Trigonal Pb3Cl2Br4 from first principles

Pb3Cl2Br4 was built from Sn3Cl2Br4 (P-3m1) by replacing Sn by Pb.

Method
Structure relaxed by r2SCAN+rVV10 in the program VASP. Also run on that structure: the hybrid HSE06 (PySCF). Relaxed separately: rev-vdW-DF2 (VASP).

Computing times, on virtual CPUs of a shared Intel Xeon server
Method | k-points | One run
r2SCAN+rVV10 (VASP) | 7×7×2 | not given
rev-vdW-DF2 (VASP) | 7×7×2 | not given
r2SCAN+rVV10 (VASP, second run) | 7×7×2 | not given
TASK (VASP) | 7×7×2 | not given
HSE12s (VASP) | 4×4×1 | not given
HSE06 (PySCF) | 4×4×1 | 40 min on 1 CPU
HSE06+BSE (VASP) | 7×7×2 | not given
One run is the wall time to compute the 9-atom cell from scratch, at fixed geometry with those k-points, plus any analysis of its bands, orbitals and charges, which differs between methods. The time of a method with +BSE in its name includes its semilocal bands and screening, but not the run whose gap it borrows.

A machine-learned potential finds that this structure, once disturbed, distorts and gains at least 19 meV per atom. Spin-orbit coupling is left out of the properties listed below, though the crystal holds Pb. The formation energy's elemental references include the Br2 molecule. Optical values are for the mean permittivity over polarisations, from direct transitions, broadened by 0.1 eV or more, and lack excitons, local fields and phonons. They have a k-mesh of their own (10×10×4), which can leave them a few per cent off. For HSE06 they come from the transitions of r2SCAN+rVV10, all moved by the difference between the direct gaps, which can jump by a few tenths of an eV where that gap changes its k-point or its bands. The onset of absorption is not the band gap. In tests on known crystals, it was typically 23% too low in PBEsol and 8% too low in r2SCAN, but 9% too high with the hybrid HSE06. In tests on transparent crystals, the index at 589 nm was typically 11% too high in PBEsol and 6% too high in r2SCAN, and 3 or 4% off with the hybrid HSE06.

Structure
The crystal is trigonal (P-3m1). Its primitive cell in POSCAR format:
Pb3Cl2Br4
1.0
4.5439 0 0
-2.272 3.9351 0
0 0 16.6469
Cl Br Pb
2 4 3
Direct
0.3333 0.6667 0.5653
0.6667 0.3333 0.4347
0 0 0.2632
0 0 0.7368
0.3333 0.6667 0.0944
0.6667 0.3333 0.9056
0 0 0
0.3333 0.6667 0.3579
0.6667 0.3333 0.6421

Properties
Property | r2SCAN+rVV10 | HSE06 | rev-vdW-DF2
Band gap (eV) | 2.91 | 3.45 | 2.56
Formation energy (eV/atom) | −1.278 | n/a | −1.182
Volume per atom (Å³) | 33.07 | n/a | 33.71
Onset of strong absorption (10 per μm), in eV | 3.98 | 4.49 | 3.50
Reflectance at 589 nm (%) | 15.9 | 14.4 | 18.5
Refractive index at 589 nm | 2.32 | 2.22 | 2.51

In r2SCAN+rVV10 the gap is indirect; the valence edge is mainly Br p; the conduction edge is mainly Pb p. Local-orbital LDA in the program SIESTA has no result, as it relaxes the crystal to another structure. Excitons were added by the Bethe-Salpeter equation (HSE06+BSE, in VASP), on r2SCAN bands moved rigidly to the gap of HSE06. The equation's k-mesh and limited bands can put its refractive index 5% off, or 10% near the absorption edge. HSE06's gap is often 1 to 3 eV too narrow in a wide-gap crystal, and about 1 eV in a thin film, which puts the excitons too low by as much, and an index up to 15% too high. In HSE06+BSE, the mean refractive index at 589 nm is 2.45.